Tetragonal SrCa6Ge from first principles

This crystal was derived from SrCa6Pb (P4/mmm; itself made from Ca3Pb by substitution) by replacing Pb by Ge.

Quantum ESPRESSO relaxed the cell in PBEsol, with GBRV 1.5 ultrasoft PBEsol pseudopotentials, cutoffs of 60 Ry for the orbitals and 480 Ry for the density, and Gaussian smearing of 0.1 eV. A copy was also relaxed with the machine-learned potential SevenNet-0.

Computing times, on virtual CPUs of a shared server
Method | k-points | One run
PBEsol (Quantum ESPRESSO) | 7×7×3 | 1.7 min on 8 CPUs
SevenNet-0 | n/a | under 1 s on 1 CPU
One run is the wall time to compute the 8-atom cell from scratch, at fixed geometry with those k-points, plus any analysis of its bands, orbitals and charges, which differs between methods.

A machine-learned potential finds that this structure, once disturbed, distorts and gains at least 38 meV per atom. The density of states is a broadened average over interpolated bands, and can be 20% or more from the value at the Fermi level itself. A review of the runs doubts the density of states, as the k-mesh, or the interpolation on it, may be too coarse.

Tetragonal, P4/mmm (No. 123), with a = 5.170 Å, c = 10.507 Å
Ca 1c (1/2, 1/2, 0), 4i (0, 1/2, 0.2874), 1d (1/2, 1/2, 1/2)
Sr 1a (0, 0, 0)
Ge 1b (0, 0, 1/2)

Method | Formation energy (eV/atom) | Volume per atom (Å³) | Bulk modulus (GPa) | Density of states at E_F (states/eV per atom)
PBEsol | −0.095 | 35.10 | n/a | 0.83
SevenNet-0 | −0.116 | 37.12 | 18 | n/a

It has no band gap in PBEsol.

At 0 K, SevenNet-0 finds it unstable, with imaginary vibration in a supercell of 32 atoms (down to 41i cm⁻¹).